Relaxed structures: C4H5N3O5

Hydrostatic pressure was applied to C4H5N3O5. The atoms and the lattice relaxed at each pressure.

C4H5N3O5 (P-1), at 1 GPa, relaxed in r2SCAN+D3(BJ):
{"group": "P-1", "cell": {"a": 6.134, "b": 6.757, "c": 7.872, "alpha": 80.45, "beta": 89.31, "gamma": 70.03}, "sites": [["C", "2i", 0.2441, 0.7695, 0.5108], ["C", "2i", 0.2453, 0.4079, 0.2029], ["C", "2i", 0.342, 0.5659, 0.1603], ["C", "2i", 0.4314, 0.6626, 0.6452], ["H", "2i", 0.028, 0.2651, 0.5885], ["H", "2i", 0.0922, 0.3876, 0.1554], ["H", "2i", 0.2517, 0.0913, 0.8194], ["H", "2i", 0.3053, 0.2928, 0.7284], ["H", "2i", 0.3709, 0.1245, 0.3832], ["N", "2i", 0.2544, 0.7538, 0.0355], ["N", "2i", 0.3924, 0.2649, 0.3261], ["N", "2i", 0.4585, 0.4784, 0.7462], ["O", "2i", 0.0696, 0.7879, 0.9571], ["O", "2i", 0.1023, 0.664, 0.5076], ["O", "2i", 0.2337, 0.1877, 0.71], ["O", "2i", 0.2338, 0.9331, 0.4127], ["O", "2i", 0.3699, 0.8724, 0.0104]]}

C4H5N3O5 (P-1), at 1 GPa, relaxed in rVV10:
{"group": "P-1", "cell": {"a": 6.197, "b": 6.792, "c": 7.859, "alpha": 80.69, "beta": 89.49, "gamma": 70.2}, "sites": [["C", "2i", 0.2446, 0.7698, 0.5116], ["C", "2i", 0.2458, 0.4066, 0.2009], ["C", "2i", 0.3412, 0.5656, 0.159], ["C", "2i", 0.4316, 0.6635, 0.6462], ["H", "2i", 0.0284, 0.2655, 0.5887], ["H", "2i", 0.0936, 0.3856, 0.1524], ["H", "2i", 0.253, 0.0917, 0.8219], ["H", "2i", 0.3065, 0.295, 0.7303], ["H", "2i", 0.3715, 0.1219, 0.3811], ["N", "2i", 0.2526, 0.7542, 0.0345], ["N", "2i", 0.3929, 0.2632, 0.3243], ["N", "2i", 0.4596, 0.4783, 0.747], ["O", "2i", 0.067, 0.7885, 0.9543], ["O", "2i", 0.102, 0.6637, 0.5086], ["O", "2i", 0.2335, 0.9338, 0.412], ["O", "2i", 0.2344, 0.1892, 0.7114], ["O", "2i", 0.3675, 0.8757, 0.0102]]}

C4H5N3O5 (P-1), at 2 GPa, relaxed in r2SCAN+D3(BJ):
{"group": "P-1", "cell": {"a": 6.103, "b": 6.694, "c": 7.686, "alpha": 81.24, "beta": 88.96, "gamma": 69.73}, "sites": [["C", "2i", 0.2424, 0.7702, 0.5112], ["C", "2i", 0.2429, 0.4084, 0.2011], ["C", "2i", 0.3402, 0.567, 0.1588], ["C", "2i", 0.4313, 0.6642, 0.6465], ["H", "2i", 0.0312, 0.266, 0.5877], ["H", "2i", 0.0884, 0.3887, 0.1535], ["H", "2i", 0.2518, 0.093, 0.8215], ["H", "2i", 0.3067, 0.2951, 0.7291], ["H", "2i", 0.3694, 0.1222, 0.3814], ["N", "2i", 0.2527, 0.7568, 0.0345], ["N", "2i", 0.3912, 0.2637, 0.3247], ["N", "2i", 0.4587, 0.4787, 0.7475], ["O", "2i", 0.068, 0.7919, 0.9536], ["O", "2i", 0.0999, 0.664, 0.5102], ["O", "2i", 0.2318, 0.9329, 0.4098], ["O", "2i", 0.2344, 0.1892, 0.7102], ["O", "2i", 0.3687, 0.8762, 0.0118]]}

C4H5N3O5 (P-1), at 2 GPa, relaxed in rVV10:
{"group": "P-1", "cell": {"a": 6.163, "b": 6.733, "c": 7.683, "alpha": 81.41, "beta": 89.09, "gamma": 69.9}, "sites": [["C", "2i", 0.2428, 0.7706, 0.512], ["C", "2i", 0.2436, 0.4071, 0.1994], ["C", "2i", 0.3394, 0.5668, 0.1578], ["C", "2i", 0.4314, 0.665, 0.6473], ["H", "2i", 0.0315, 0.2663, 0.5878], ["H", "2i", 0.0901, 0.3866, 0.1507], ["H", "2i", 0.253, 0.0934, 0.8239], ["H", "2i", 0.3078, 0.2971, 0.7308], ["H", "2i", 0.3703, 0.1197, 0.3794], ["N", "2i", 0.2511, 0.7571, 0.0339], ["N", "2i", 0.3919, 0.262, 0.323], ["N", "2i", 0.4598, 0.4784, 0.748], ["O", "2i", 0.0658, 0.7923, 0.9512], ["O", "2i", 0.0995, 0.6638, 0.5113], ["O", "2i", 0.2314, 0.9337, 0.4093], ["O", "2i", 0.2351, 0.1905, 0.7114], ["O", "2i", 0.3664, 0.8793, 0.0122]]}

C4H5N3O5 (P-1), at 3 GPa, relaxed in r2SCAN+D3(BJ):
{"group": "P-1", "cell": {"a": 6.076, "b": 6.641, "c": 7.547, "alpha": 81.83, "beta": 88.68, "gamma": 69.5}, "sites": [["C", "2i", 0.2412, 0.7708, 0.5116], ["C", "2i", 0.2412, 0.4085, 0.1994], ["C", "2i", 0.3387, 0.568, 0.1578], ["C", "2i", 0.4314, 0.6654, 0.6473], ["H", "2i", 0.0334, 0.2668, 0.5871], ["H", "2i", 0.0861, 0.3889, 0.1513], ["H", "2i", 0.2517, 0.0945, 0.8234], ["H", "2i", 0.3079, 0.2969, 0.7294], ["H", "2i", 0.3683, 0.1199, 0.3795], ["N", "2i", 0.2515, 0.7594, 0.034], ["N", "2i", 0.3904, 0.2624, 0.3232], ["N", "2i", 0.4592, 0.4785, 0.7481], ["O", "2i", 0.0676, 0.795, 0.9504], ["O", "2i", 0.0983, 0.6637, 0.5123], ["O", "2i", 0.23, 0.933, 0.4075], ["O", "2i", 0.2347, 0.1903, 0.7104], ["O", "2i", 0.3674, 0.8799, 0.0139]]}

C4H5N3O5 (P-1), at 3 GPa, relaxed in rVV10:
{"group": "P-1", "cell": {"a": 6.137, "b": 6.683, "c": 7.547, "alpha": 81.99, "beta": 88.8, "gamma": 69.67}, "sites": [["C", "2i", 0.2415, 0.7711, 0.5125], ["C", "2i", 0.2418, 0.4073, 0.198], ["C", "2i", 0.338, 0.5677, 0.1569], ["C", "2i", 0.4314, 0.6661, 0.6481], ["H", "2i", 0.0337, 0.2671, 0.5871], ["H", "2i", 0.0875, 0.3872, 0.1491], ["H", "2i", 0.2529, 0.0947, 0.8256], ["H", "2i", 0.3088, 0.2988, 0.7313], ["H", "2i", 0.3692, 0.1177, 0.3779], ["N", "2i", 0.25, 0.7594, 0.0335], ["N", "2i", 0.3911, 0.2609, 0.3218], ["N", "2i", 0.4602, 0.4784, 0.7486], ["O", "2i", 0.0653, 0.7952, 0.9483], ["O", "2i", 0.0979, 0.6636, 0.5134], ["O", "2i", 0.2296, 0.9337, 0.4072], ["O", "2i", 0.2353, 0.1916, 0.7116], ["O", "2i", 0.3654, 0.8825, 0.0142]]}
